Zr2RhCo (Cmcm)

Zr2RhCo was derived from Zr2IrCo (Cmcm) by replacing Ir by Rh.

We optimised the atoms and lattice with plane-wave r2SCAN, keeping the symmetry. For comparison we relaxed it with the hybrid HSE06 and PBEsol.

Computing times, on virtual CPUs of a shared AMD EPYC server
Method | k-points | One run
r2SCAN | 12×10×12 | 2.4 min on 2 CPUs
PBEsol | 12×10×12 | 2.4 min on 1 CPU
r2SCAN (second run) | 12×10×12 | 62 s on 2 CPUs
HSE06 | 10×8×10 | 54 s on 16 CPUs
One run is the wall time to compute the 8-atom cell from scratch, at fixed geometry with those k-points, plus any analysis of its bands, orbitals and charges, which differs between methods.

The properties listed below are for a state with no moment on Co. HSE06 tends to make a metal's bands too wide and its moments too large, so a GGA is often nearer to measurement. The density of states is a broadened average over interpolated bands, and can be 20% or more from the value at the Fermi level itself.

data_Zr2RhCo
_symmetry_space_group_name_H-M 'Cmcm'
_symmetry_Int_Tables_number 63
_cell_length_a 3.306
_cell_length_b 19.478
_cell_length_c 4.269
_cell_angle_alpha 90
_cell_angle_beta 90
_cell_angle_gamma 90
loop_
_atom_site_label
_atom_site_fract_x
_atom_site_fract_y
_atom_site_fract_z
Co1 0 0.555 0.25
Zr1 0 0.0578 0.75
Zr2 0 0.1923 0.25
Rh1 0 0.3332 0.25

Formation energy (eV/atom): r2SCAN gives −0.520, HSE06 gives −0.520, PBEsol gives −0.539
Volume per atom (Å³): r2SCAN gives 17.18, HSE06 gives 17.05, PBEsol gives 16.77
Bulk modulus (GPa): r2SCAN gives 163, PBEsol gives 168
Density of states within 0.4 eV of E_F (states/eV per atom): r2SCAN gives 0.58, HSE06 gives 0.37, PBEsol gives 0.68
Shear modulus (GPa): r2SCAN gives 54, PBEsol gives 52
Debye temperature from elasticity (K): r2SCAN gives 332, PBEsol gives 322

It has no band gap in r2SCAN, and the states at the Fermi level are mainly Zr d and Co d. It has none in HSE06 either.

At 0 K, PBEsol finds no imaginary vibration at the zone centre, though the machine-learned potential MACE-MPA-0 finds it unstable, with imaginary vibration in a supercell of 64 atoms (down to 47i cm⁻¹).